Computed properties of MgYLuGe2 (Cmmm)

MgYLuGe2 was modelled from MgCeLuGe2 (Cmmm; itself made from MgCe2Ge2 by substitution) by replacing Ce by Y.

We optimised the atoms and lattice with plane-wave PBEsol in VASP, keeping the symmetry. For comparison we relaxed it with the machine-learned potential SevenNet-l3i5.

Computing times, on virtual CPUs of a shared server
Method | k-points | One run
PBEsol (VASP) | 4×4×7 | 2.6 min on 2 CPUs
r2SCAN (VASP) | 4×4×7 | 6.9 min on 2 CPUs
SevenNet-l3i5 | n/a | under 1 s on 1 CPU
One run is the wall time to compute the 10-atom cell from scratch, at fixed geometry with those k-points, plus any analysis of its bands, orbitals and charges, which differs between methods.

The density of states is a broadened average over interpolated bands, and can be 20% or more from the value at the Fermi level itself.

The crystal is orthorhombic (Cmmm). Its primitive cell in POSCAR format:
MgYLuGe2
1.0
5.0687 -5.0066 0
5.0687 5.0066 0
0 0 4.1507
Mg Ge Y Lu
2 4 2 2
Direct
0 0.5 0
0.5 0 0
0.8771 0.8771 0
0.1229 0.1229 0
0.374 0.626 0
0.626 0.374 0
0.3224 0.3224 0.5
0.6776 0.6776 0.5
0.1759 0.8241 0.5
0.8241 0.1759 0.5

Property | Method and value
Formation energy (eV/atom) | PBEsol gives −0.807, SevenNet-l3i5 gives −0.757
Volume per atom (Å³) | PBEsol gives 21.07, SevenNet-l3i5 gives 21.95
Bulk modulus (GPa) | SevenNet-l3i5 gives 73
Density of states at E_F (states/eV per atom) | PBEsol gives 0.28

It has no band gap in PBEsol, and the states at the Fermi level are mainly Y d and Lu d.

At 0 K, SevenNet-l3i5 finds no imaginary vibration in a supercell of 20 atoms.